Cr3W3B8 (P-1)

Cr3W3B8 was derived from Cr3B4 (Immm) by replacing 50% of the Cr by W in an ordered pattern.

Structure relaxed by PBEsol in the program GPAW. Relaxed separately: the machine-learned potential MACE-MPA-0 and r2SCAN (VASP).

Computing times, on virtual CPUs of a shared Intel Xeon server
Method | k-points | One run
PBEsol (GPAW) | 7×7×7 | 11 min on 8 CPUs
r2SCAN (VASP) | 7×7×7 | not given
MACE-MPA-0 | n/a | 1 s on 1 CPU
PBEsol+DMFT (w2dynamics) | 8×8×6 | not given
One run is the wall time to compute the 14-atom cell from scratch, at fixed geometry with those k-points, plus any analysis of its bands, orbitals and charges, which differs between methods. DMFT's k-points and times are for primitive cells, which can have fewer atoms, and one run covers its bands and all the iterations of its loop.

The density of states is a broadened average over interpolated bands, and can be 20% or more from the value at the Fermi level itself. The spins were started parallel, and another order may lie lower.

The crystal is triclinic (P-1). Its primitive cell in extended XYZ format, in Å:
14
Lattice="2.9925 3.0526 -0.0006 3.0066 -3.0665 0.0004 -1.496 -1.5252 -6.7057" pbc="T T T"
B 1.514 -1.504 -0.877
B 1.494 1.501 -0.879
B 3.009 -3.04 -5.827
B 2.989 -0.035 -5.829
B 3.004 -1.518 -1.869
B 2.997 1.503 -1.826
B 1.506 -3.042 -4.88
B 1.499 -0.021 -4.837
W 0 0 0
W 0 -1.532 -4.192
W 4.503 -0.007 -2.514
Cr 3 -0.007 0
Cr 3.003 -1.535 -4.27
Cr 1.5 -0.004 -2.436

Property | Method and value
Formation energy (eV/atom) | MACE-MPA-0 gives −0.358
Spin moment per atom (μB) | PBEsol gives 0.05, r2SCAN gives 0.41
Volume per atom (Å³) | PBEsol gives 8.79, MACE-MPA-0 gives 8.92
Bulk modulus (GPa) | MACE-MPA-0 gives 289
Density of states within 0.4 eV of E_F (states/eV per atom) | PBEsol gives 0.54, r2SCAN gives 0.46

It has no band gap in PBEsol, and the states at the Fermi level are mainly Cr d and W d. Dynamical mean-field theory (PBEsol+DMFT in w2dynamics; U = 4.5 eV and J = 0.7 eV on Cr d) describes the paramagnet at 600 K. Such results depend on U and J. The paramagnet is a Fermi liquid. It has a mass enhancement of 1.3 and no large unscreened d moment.

At 0 K, MACE-MPA-0 finds no imaginary vibration in a supercell of 56 atoms. Its PBEsol energy of mixing from Cr3B4 and W3B4 in the Immm structure is +9 meV/atom.